Relaxed structures: Cd3TeS2

A uniaxial stress strained Cd3TeS2 along [100]. Positive strain is tensile. Indices refer to the conventional cell of the ordered crystal (Cmc21). The atoms and the rest of the lattice relaxed, so that the only stress is the imposed one.

Cd3TeS2 (Cmc21), relaxed in r2SCAN (VASP):
{"group": "Cmc2_1", "cell": {"a": 12.97, "b": 7.458, "c": 7.041}, "sites": [["Cd", "4a", 0, 0.3063, 0.9729], ["Cd", "8b", 0.1793, 0.1549, 0.5127], ["S", "8b", 0.1711, 0.1626, 0.8762], ["Te", "4a", 0, 0.3257, 0.3742]]}

Cd3TeS2 (Cmc21), relaxed in LDA (CP2K):
{"group": "Cmc2_1", "cell": {"a": 12.753, "b": 7.344, "c": 6.945}, "sites": [["Cd", "4a", 0, 0.306, 0.9739], ["Cd", "8b", 0.1792, 0.1554, 0.5127], ["S", "8b", 0.171, 0.1621, 0.8758], ["Te", "4a", 0, 0.3266, 0.374]]}

Cd3TeS2 (Cmc21), +1.2% uniaxial strain along [100], relaxed in r2SCAN (VASP):
{"group": "Cmc2_1", "cell": {"a": 13.125, "b": 7.413, "c": 7.022}, "sites": [["Cd", "4a", 0, 0.3068, 0.9721], ["Cd", "8b", 0.1793, 0.1546, 0.5122], ["S", "8b", 0.1709, 0.1654, 0.8767], ["Te", "4a", 0, 0.3224, 0.375]]}

Cd3TeS2 (Cmc21), +1.2% uniaxial strain along [100], relaxed in PBEsol (VASP):
{"group": "Cmc2_1", "cell": {"a": 12.996, "b": 7.35, "c": 6.956}, "sites": [["Cd", "4a", 0, 0.3061, 0.9722], ["Cd", "8b", 0.1793, 0.1553, 0.5121], ["S", "8b", 0.1708, 0.1646, 0.8767], ["Te", "4a", 0, 0.3235, 0.375]]}

Cd3TeS2 (Cmc21), +1.2% uniaxial strain along [100], relaxed in LDA (CP2K):
{"group": "Cmc2_1", "cell": {"a": 12.906, "b": 7.301, "c": 6.925}, "sites": [["Cd", "4a", 0, 0.3067, 0.9733], ["Cd", "8b", 0.1793, 0.1551, 0.5121], ["S", "8b", 0.1707, 0.1649, 0.8763], ["Te", "4a", 0, 0.3232, 0.3749]]}

Cd3TeS2 (Cmc21), +2.4% uniaxial strain along [100], relaxed in r2SCAN (VASP):
{"group": "Cmc2_1", "cell": {"a": 13.281, "b": 7.368, "c": 7.001}, "sites": [["Cd", "4a", 0, 0.3076, 0.9714], ["Cd", "8b", 0.1794, 0.1541, 0.5117], ["S", "8b", 0.1706, 0.1685, 0.8772], ["Te", "4a", 0, 0.3189, 0.3758]]}

Cd3TeS2 (Cmc21), +2.4% uniaxial strain along [100], relaxed in PBEsol (VASP):
{"group": "Cmc2_1", "cell": {"a": 13.15, "b": 7.305, "c": 6.936}, "sites": [["Cd", "4a", 0, 0.3071, 0.9715], ["Cd", "8b", 0.1794, 0.1548, 0.5115], ["S", "8b", 0.1705, 0.1677, 0.8773], ["Te", "4a", 0, 0.3199, 0.3759]]}

Cd3TeS2 (Cmc21), +2.4% uniaxial strain along [100], relaxed in LDA (CP2K):
{"group": "Cmc2_1", "cell": {"a": 13.059, "b": 7.257, "c": 6.905}, "sites": [["Cd", "4a", 0, 0.3076, 0.9726], ["Cd", "8b", 0.1794, 0.1546, 0.5115], ["S", "8b", 0.1704, 0.1679, 0.8768], ["Te", "4a", 0, 0.3197, 0.3758]]}

Cd3TeS2 (Cmc21), +3.6% uniaxial strain along [100], relaxed in r2SCAN (VASP):
{"group": "Cmc2_1", "cell": {"a": 13.436, "b": 7.322, "c": 6.979}, "sites": [["Cd", "4a", 0, 0.3087, 0.9707], ["Cd", "8b", 0.1794, 0.1534, 0.5111], ["S", "8b", 0.1704, 0.1718, 0.8777], ["Te", "4a", 0, 0.3151, 0.3766]]}

Cd3TeS2 (Cmc21), +3.6% uniaxial strain along [100], relaxed in PBEsol (VASP):
{"group": "Cmc2_1", "cell": {"a": 13.304, "b": 7.259, "c": 6.915}, "sites": [["Cd", "4a", 0, 0.1918, 0.4708], ["Cd", "8b", 0.1794, 0.3459, 0.011], ["S", "8b", 0.1703, 0.329, 0.3777], ["Te", "4a", 0, 0.184, 0.8767]]}

Cd3TeS2 (Cmc21), +3.6% uniaxial strain along [100], relaxed in LDA (CP2K):
{"group": "Cmc2_1", "cell": {"a": 13.212, "b": 7.212, "c": 6.884}, "sites": [["Cd", "4a", 0, 0.3088, 0.972], ["Cd", "8b", 0.1795, 0.154, 0.5109], ["S", "8b", 0.1701, 0.1711, 0.8773], ["Te", "4a", 0, 0.3158, 0.3767]]}

Cd3TeS2 (Cmc21), +3.6% uniaxial strain along [100], other dimensions held, relaxed in r2SCAN (VASP):
{"group": "Cmc2_1", "cell": {"a": 13.436, "b": 7.458, "c": 7.039}, "sites": [["Cd", "4a", 0, 0.3075, 0.9719], ["Cd", "8b", 0.1794, 0.1544, 0.5105], ["S", "8b", 0.1705, 0.1679, 0.8776], ["Te", "4a", 0, 0.3198, 0.3769]]}

Cd3TeS2 (Cmc21), +3.6% uniaxial strain along [100], other dimensions held, relaxed in PBEsol (VASP):
{"group": "Cm", "cell": {"a": 7.392, "b": 13.304, "c": 6.976, "beta": 90.0}, "sites": [["Cd", "2a", 0.1929, 0.5, 0.972], ["Cd", "2a", 0.3071, 0, 0.472], ["Cd", "4b", 0.155, 0.1793, 0.0105], ["Cd", "4b", 0.3451, 0.3207, 0.5105], ["S", "4b", 0.1674, 0.1704, 0.3776], ["S", "4b", 0.3326, 0.3296, 0.8776], ["Te", "2a", 0.1794, 0.5, 0.3768], ["Te", "2a", 0.3206, 0, 0.8768]]}

Cd3TeS2 (Cmc21), +3.6% uniaxial strain along [100], other dimensions held, relaxed in LDA (CP2K):
{"group": "Cmc2_1", "cell": {"a": 13.212, "b": 7.344, "c": 6.945}, "sites": [["Cd", "4a", 0, 0.3075, 0.973], ["Cd", "8b", 0.1794, 0.1549, 0.5104], ["S", "8b", 0.1703, 0.1675, 0.8772], ["Te", "4a", 0, 0.3205, 0.3768]]}
